Relaxed structures: W2TeO9

A uniaxial stress strained W2TeO9 along [001]. Positive strain is tensile. Indices refer to the conventional cell of the ordered crystal (Cmmm). The atoms and the rest of the lattice relaxed, so that the only stress is the imposed one.

W2TeO9 (Cmmm), -1.2% uniaxial strain along [001], relaxed in PBEsol (VASP):
{"group": "Cmmm", "cell": {"a": 7.4, "b": 12.696, "c": 3.758}, "sites": [["O", "2c", 0, 0.5, 0.5], ["O", "4f", 0.25, 0.25, 0.5], ["O", "4i", 0, 0.2146, 0], ["O", "8p", 0.1865, 0.3956, 0], ["Te", "2b", 0, 0.5, 0], ["W", "4e", 0.25, 0.25, 0]]}

W2TeO9 (Cmmm), -2.4% uniaxial strain along [001], relaxed in PBEsol (VASP):
{"group": "Cmmm", "cell": {"a": 7.405, "b": 12.704, "c": 3.713}, "sites": [["O", "2c", 0, 0.5, 0.5], ["O", "4f", 0.25, 0.25, 0.5], ["O", "4i", 0, 0.2145, 0], ["O", "8p", 0.1862, 0.3956, 0], ["Te", "2b", 0, 0.5, 0], ["W", "4e", 0.25, 0.25, 0]]}

W2TeO9 (Cmmm), -3.6% uniaxial strain along [001], relaxed in PBEsol (VASP):
{"group": "Cmmm", "cell": {"a": 7.411, "b": 12.714, "c": 3.667}, "sites": [["O", "2c", 0, 0.5, 0.5], ["O", "4f", 0.25, 0.25, 0.5], ["O", "4i", 0, 0.2144, 0], ["O", "8p", 0.1859, 0.3955, 0], ["Te", "2b", 0, 0.5, 0], ["W", "4e", 0.25, 0.25, 0]]}

W2TeO9 (Cmmm), -3.6% uniaxial strain along [001], other dimensions held, relaxed in PBEsol (VASP):
{"group": "Cmmm", "cell": {"a": 7.395, "b": 12.688, "c": 3.667}, "sites": [["O", "2c", 0, 0.5, 0.5], ["O", "4f", 0.25, 0.25, 0.5], ["O", "4i", 0, 0.2141, 0], ["O", "8p", 0.1863, 0.3957, 0], ["Te", "2b", 0, 0.5, 0], ["W", "4e", 0.25, 0.25, 0]]}
